Relaxed structures: Ag6BiSbS4Se4

In Ag6BiSbS4Se4, every S atom was replaced by O or Te. Each began in the structure of Ag6BiSbS4Se4, and the atoms and the lattice relaxed within its symmetry.

Ag6BiSbTe4Se4 (P1), relaxed in PBEsol (VASP):
16
Lattice="-6.926 -3.0995 0.0656 -4.1041 3.1034 -5.4715 2.8194 -6.1892 -5.5229" pbc="T T T"
Te -0.478 -4.474 -8.897
Sb -2.71 -0.004 -8.228
Te -4.869 -4.494 -7.519
Ag -6.915 -6.035 -6.658
Se -2.053 -1.464 -6.174
Se -2.011 -7.714 -6.009
Ag -4.115 -9.128 -5.452
Ag -4.097 -2.909 -5.453
Se -6.198 -1.531 -4.921
Se 0.744 -4.546 -4.83
Ag -1.265 -6.047 -4.204
Ag -8.216 -2.951 -4.224
Te -3.373 -4.531 -3.38
Bi -5.498 -0.086 -2.71
Te -0.768 -1.407 -2.117
Ag -2.835 -2.941 -1.237
